Relaxed structures: Mg2WPd9

In Mg2WPd9, a fraction x of the Mg atoms was replaced by Li. Every composition used one cell of 24 atoms with 4 of these sites, and the atoms and the lattice relaxed.

Mg2WPd9 (P4/mmm), relaxed in r2SCAN:
{"group": "P4/mmm", "cell": {"a": 3.905, "c": 11.877}, "sites": [["Mg", "2g", 0, 0, 0.3371], ["Pd", "1c", 0.5, 0.5, 0], ["Pd", "2e", 0, 0.5, 0.5], ["Pd", "2h", 0.5, 0.5, 0.3281], ["Pd", "4i", 0, 0.5, 0.1578], ["W", "1a", 0, 0, 0]]}

Mg2WPd9 (P4/mmm), relaxed in PBEsol:
{"group": "P4/mmm", "cell": {"a": 3.887, "c": 11.765}, "sites": [["Mg", "2g", 0, 0, 0.3366], ["Pd", "1c", 0.5, 0.5, 0], ["Pd", "2e", 0, 0.5, 0.5], ["Pd", "2h", 0.5, 0.5, 0.3289], ["Pd", "4i", 0, 0.5, 0.1585], ["W", "1a", 0, 0, 0]]}

Mg2WPd9 (P4/mmm), relaxed in r2SCAN+SOC:
{"group": "P4/mmm", "cell": {"a": 3.906, "c": 11.87}, "sites": [["Mg", "2g", 0, 0, 0.337], ["Pd", "1c", 0.5, 0.5, 0], ["Pd", "2e", 0, 0.5, 0.5], ["Pd", "2h", 0.5, 0.5, 0.3283], ["Pd", "4i", 0, 0.5, 0.158], ["W", "1a", 0, 0, 0]]}

Mg2WPd9 (P4/mmm), relaxed in HSE06:
{"group": "P4/mmm", "cell": {"a": 3.894, "c": 11.967}, "sites": [["Mg", "2g", 0, 0, 0.3373], ["Pd", "1c", 0.5, 0.5, 0], ["Pd", "2e", 0, 0.5, 0.5], ["Pd", "2h", 0.5, 0.5, 0.326], ["Pd", "4i", 0, 0.5, 0.1557], ["W", "1a", 0, 0, 0]]}

Mg2WPd9 (P4/mmm), relaxed in HISS:
{"group": "P4/mmm", "cell": {"a": 3.889, "c": 11.974}, "sites": [["Mg", "2g", 0, 0, 0.3376], ["Pd", "1c", 0.5, 0.5, 0], ["Pd", "2e", 0, 0.5, 0.5], ["Pd", "2h", 0.5, 0.5, 0.3254], ["Pd", "4i", 0, 0.5, 0.155], ["W", "1a", 0, 0, 0]]}

LiMg3W2Pd18 (I4mm), relaxed in PBEsol:
{"group": "I4mm", "cell": {"a": 5.488, "c": 23.393}, "sites": [["Li", "2a", 0, 0, 0.1686], ["Mg", "2a", 0, 0, 0.3315], ["Mg", "2a", 0, 0, 0.6682], ["Mg", "2a", 0, 0, 0.8305], ["Pd", "4b", 0, 0.5, 0.0005], ["Pd", "4b", 0, 0.5, 0.1645], ["Pd", "4b", 0, 0.5, 0.3351], ["Pd", "8c", 0.2486, 0.2486, 0.2489], ["Pd", "8c", 0.2498, 0.2498, 0.4207], ["Pd", "8c", 0.2498, 0.2498, 0.0803], ["W", "2a", 0, 0, 0.0006], ["W", "2a", 0, 0, 0.501]]}

LiMg3W2Pd18 (I4mm), relaxed in HSE06:
{"group": "I4mm", "cell": {"a": 5.497, "c": 23.877}, "sites": [["Li", "2a", 0, 0, 0.1689], ["Mg", "2a", 0, 0, 0.3315], ["Mg", "2a", 0, 0, 0.6683], ["Mg", "2a", 0, 0, 0.8306], ["Pd", "4b", 0, 0.5, 0.0004], ["Pd", "4b", 0, 0.5, 0.1629], ["Pd", "4b", 0, 0.5, 0.3367], ["Pd", "8c", 0.2494, 0.2494, 0.2493], ["Pd", "8c", 0.2496, 0.2496, 0.4222], ["Pd", "8c", 0.2497, 0.2497, 0.5784], ["W", "2a", 0, 0, 0.0002], ["W", "2a", 0, 0, 0.5009]]}

LiMg3W2Pd18 (I4mm), relaxed in HISS:
{"group": "I4mm", "cell": {"a": 5.486, "c": 23.928}, "sites": [["Li", "2a", 0, 0, 0.1691], ["Mg", "2a", 0, 0, 0.3315], ["Mg", "2a", 0, 0, 0.6684], ["Mg", "2a", 0, 0, 0.8306], ["Pd", "4b", 0, 0.5, 0.0003], ["Pd", "4b", 0, 0.5, 0.1626], ["Pd", "4b", 0, 0.5, 0.3371], ["Pd", "8c", 0.2495, 0.2495, 0.5779], ["Pd", "8c", 0.2496, 0.2496, 0.4226], ["Pd", "8c", 0.2496, 0.2496, 0.2494], ["W", "2a", 0, 0, 0], ["W", "2a", 0, 0, 0.5009]]}

LiMgWPd9 (I4/mmm), relaxed in PBEsol:
{"group": "I4/mmm", "cell": {"a": 5.478, "c": 23.265}, "sites": [["Li", "4e", 0, 0, 0.3303], ["Mg", "4e", 0, 0, 0.1684], ["Pd", "4c", 0, 0.5, 0], ["Pd", "8f", 0.25, 0.25, 0.25], ["Pd", "8g", 0, 0.5, 0.1652], ["Pd", "16m", 0.2499, 0.2499, 0.0804], ["W", "2a", 0, 0, 0], ["W", "2b", 0, 0, 0.5]]}

LiMgWPd9 (I4/mmm), relaxed in r2SCAN+SOC:
{"group": "I4/mmm", "cell": {"a": 5.512, "c": 23.467}, "sites": [["Li", "4e", 0, 0, 0.3301], ["Mg", "4e", 0, 0, 0.1685], ["Pd", "4c", 0, 0.5, 0], ["Pd", "8f", 0.25, 0.25, 0.25], ["Pd", "8g", 0, 0.5, 0.1649], ["Pd", "16m", 0.2496, 0.2496, 0.08], ["W", "2a", 0, 0, 0], ["W", "2b", 0, 0, 0.5]]}

LiMgWPd9 (I4/mmm), relaxed in HSE06:
{"group": "I4/mmm", "cell": {"a": 5.489, "c": 23.786}, "sites": [["Li", "4e", 0, 0, 0.3303], ["Mg", "4e", 0, 0, 0.1683], ["Pd", "4c", 0, 0.5, 0], ["Pd", "8f", 0.25, 0.25, 0.25], ["Pd", "8g", 0, 0.5, 0.1635], ["Pd", "16m", 0.2491, 0.2491, 0.0784], ["W", "2a", 0, 0, 0], ["W", "2b", 0, 0, 0.5]]}

LiMgWPd9 (I4/mmm), relaxed in HISS:
{"group": "I4/mmm", "cell": {"a": 5.478, "c": 23.857}, "sites": [["Li", "4e", 0, 0, 0.3301], ["Mg", "4e", 0, 0, 0.1683], ["Pd", "4c", 0, 0.5, 0], ["Pd", "8f", 0.25, 0.25, 0.25], ["Pd", "8g", 0, 0.5, 0.1631], ["Pd", "16m", 0.249, 0.249, 0.0779], ["W", "2a", 0, 0, 0], ["W", "2b", 0, 0, 0.5]]}

Li3MgW2Pd18 (I4mm), relaxed in PBEsol:
{"group": "I4mm", "cell": {"a": 5.471, "c": 23.075}, "sites": [["Li", "2a", 0, 0, 0.1689], ["Li", "2a", 0, 0, 0.33], ["Li", "2a", 0, 0, 0.6697], ["Mg", "2a", 0, 0, 0.8303], ["Pd", "4b", 0, 0.5, 0.0006], ["Pd", "4b", 0, 0.5, 0.1654], ["Pd", "4b", 0, 0.5, 0.334], ["Pd", "8c", 0.2488, 0.2488, 0.2486], ["Pd", "8c", 0.2497, 0.2497, 0.0818], ["Pd", "8c", 0.25, 0.25, 0.4195], ["W", "2a", 0, 0, 0.0007], ["W", "2a", 0, 0, 0.5009]]}

Li3MgW2Pd18 (I4mm), relaxed in HSE06:
{"group": "I4mm", "cell": {"a": 5.484, "c": 23.614}, "sites": [["Li", "2a", 0, 0, 0.169], ["Li", "2a", 0, 0, 0.33], ["Li", "2a", 0, 0, 0.6696], ["Mg", "2a", 0, 0, 0.8307], ["Pd", "4b", 0, 0.5, 0.0007], ["Pd", "4b", 0, 0.5, 0.1637], ["Pd", "4b", 0, 0.5, 0.3357], ["Pd", "8c", 0.2495, 0.2495, 0.9214], ["Pd", "8c", 0.2497, 0.2497, 0.0795], ["Pd", "8c", 0.2499, 0.2499, 0.2491], ["W", "2a", 0, 0, 0.0001], ["W", "2a", 0, 0, 0.5008]]}

Li3MgW2Pd18 (I4mm), relaxed in HISS:
{"group": "I4mm", "cell": {"a": 5.475, "c": 23.699}, "sites": [["Li", "2a", 0, 0, 0.1692], ["Li", "2a", 0, 0, 0.3297], ["Li", "2a", 0, 0, 0.6699], ["Mg", "2a", 0, 0, 0.8306], ["Pd", "4b", 0, 0.5, 0.0006], ["Pd", "4b", 0, 0.5, 0.1632], ["Pd", "4b", 0, 0.5, 0.3362], ["Pd", "8c", 0.2493, 0.2493, 0.922], ["Pd", "8c", 0.2498, 0.2498, 0.0788], ["Pd", "8c", 0.25, 0.25, 0.7493], ["W", "2a", 0, 0, 0.5007], ["W", "2a", 0, 0, 0.9999]]}

Li2WPd9 (P4/mmm), relaxed in r2SCAN:
{"group": "P4/mmm", "cell": {"a": 3.887, "c": 11.572}, "sites": [["Li", "2g", 0, 0, 0.3402], ["Pd", "1c", 0.5, 0.5, 0], ["Pd", "2e", 0, 0.5, 0.5], ["Pd", "2h", 0.5, 0.5, 0.3316], ["Pd", "4i", 0, 0.5, 0.1625], ["W", "1a", 0, 0, 0]]}

Li2WPd9 (P4/mmm), relaxed in PBEsol:
{"group": "P4/mmm", "cell": {"a": 3.862, "c": 11.454}, "sites": [["Li", "2g", 0, 0, 0.3399], ["Pd", "1c", 0.5, 0.5, 0], ["Pd", "2e", 0, 0.5, 0.5], ["Pd", "2h", 0.5, 0.5, 0.3326], ["Pd", "4i", 0, 0.5, 0.1638], ["W", "1a", 0, 0, 0]]}

Li2WPd9 (P4/mmm), relaxed in r2SCAN+SOC:
{"group": "P4/mmm", "cell": {"a": 3.889, "c": 11.559}, "sites": [["Li", "2g", 0, 0, 0.3402], ["Pd", "1c", 0.5, 0.5, 0], ["Pd", "2e", 0, 0.5, 0.5], ["Pd", "2h", 0.5, 0.5, 0.3318], ["Pd", "4i", 0, 0.5, 0.1628], ["W", "1a", 0, 0, 0]]}

Li2WPd9 (P4/mmm), relaxed in HSE06:
{"group": "P4/mmm", "cell": {"a": 3.872, "c": 11.723}, "sites": [["Li", "2g", 0, 0, 0.3402], ["Pd", "1c", 0.5, 0.5, 0], ["Pd", "2e", 0, 0.5, 0.5], ["Pd", "2h", 0.5, 0.5, 0.3291], ["Pd", "4i", 0, 0.5, 0.1594], ["W", "1a", 0, 0, 0]]}

Li2WPd9 (P4/mmm), relaxed in HISS:
{"group": "P4/mmm", "cell": {"a": 3.862, "c": 11.8}, "sites": [["Li", "2g", 0, 0, 0.3405], ["Pd", "1c", 0.5, 0.5, 0], ["Pd", "2e", 0, 0.5, 0.5], ["Pd", "2h", 0.5, 0.5, 0.3279], ["Pd", "4i", 0, 0.5, 0.1579], ["W", "1a", 0, 0, 0]]}
